Relaxed structures: BaIn4Si3

The amount of As in BaIn4Si3 was varied, by putting it in place of one Si atom (8-fold site) in cells of 32 and 16 atoms. In each cell the atoms and the lattice relaxed.

BaIn4Si3 (P4/mmm), relaxed in PBE (VASP):
{"group": "P4/mmm", "cell": {"a": 4.7, "c": 9.537}, "sites": [["Ba", "1a", 0, 0, 0], ["In", "4i", 0, 0.5, 0.3144], ["Si", "1b", 0, 0, 0.5], ["Si", "2h", 0.5, 0.5, 0.1248]]}

As substituting for Si (8-fold site) in BaIn4Si3 (P4/mmm), 8.33% As, relaxed in PBE (VASP):
{"group": "I4/mmm", "cell": {"a": 9.575, "c": 18.572}, "sites": [["As", "2a", 0, 0, 0], ["Ba", "4d", 0, 0.5, 0.25], ["Ba", "4e", 0, 0, 0.248], ["In", "16n", 0, 0.2492, 0.4082], ["In", "16n", 0, 0.2549, 0.0938], ["Si", "2b", 0, 0, 0.5], ["Si", "4c", 0, 0.5, 0], ["Si", "16m", 0.2494, 0.2494, 0.3141]]}

As substituting for Si (8-fold site) in BaIn4Si3 (P4/mmm), 16.7% As, relaxed in PBE (VASP):
{"group": "I4/mmm", "cell": {"a": 6.708, "c": 19.042}, "sites": [["As", "2a", 0, 0, 0], ["Ba", "4e", 0, 0, 0.2466], ["In", "16m", 0.2454, 0.2454, 0.4044], ["Si", "2b", 0, 0, 0.5], ["Si", "8g", 0, 0.5, 0.1874]]}
